Computed properties of ZrMo2CN2 (P3m1)

ZrMo2CN2 was built from HfNb2CN2 (P3m1; itself made from NbN by substitution) by replacing Hf by Zr, then replacing Nb by Mo.

Method
PBEsol: plane-wave DFT, gave the structure
SevenNet-l3i5: machine-learned potential, relaxed for itself

Computing times, on virtual CPUs of a shared Intel Xeon (Granite Rapids) server
Method | k-points | One run
PBEsol | 14×14×5 | 50 s on 1 CPU
SevenNet-l3i5 | n/a | under 1 s on 1 CPU
One run is the wall time to compute the 6-atom cell from scratch, at fixed geometry with those k-points, plus any analysis of its bands, orbitals and charges, which differs between methods.

A machine-learned potential finds that this structure, once disturbed, distorts and gains at least 68 meV per atom. The density of states is a broadened average over interpolated bands, and can be 20% or more from the value at the Fermi level itself. The formation energy's elemental references include diamond-cubic C.

Properties
Property | Method and value
Formation energy (eV/atom) | PBEsol gives −0.624, SevenNet-l3i5 gives −0.538
Volume per atom (Å³) | PBEsol gives 10.65, SevenNet-l3i5 gives 11.05
Bulk modulus (GPa) | SevenNet-l3i5 gives 315
Density of states at E_F (states/eV per atom) | PBEsol gives 0.51

It has no band gap in PBEsol, and the states at the Fermi level are mainly Mo d.

Stability
At 0 K, SevenNet-l3i5 finds it unstable, with imaginary vibration in a supercell of 24 atoms (down to 118i cm⁻¹).

Structure
The crystal is trigonal (P3m1). Its primitive cell in extended XYZ format, in Å:
6
Lattice="2.6749 0 -1.5444 -2.6749 0 -1.5444 0 7.7328 0" pbc="T T T"
C -0.892 2.677 -1.544
N 0 7.654 0
N 0.892 5.208 -1.544
Mo -0.892 6.426 -1.544
Mo 0 3.804 0
Zr 0.892 1.296 -1.544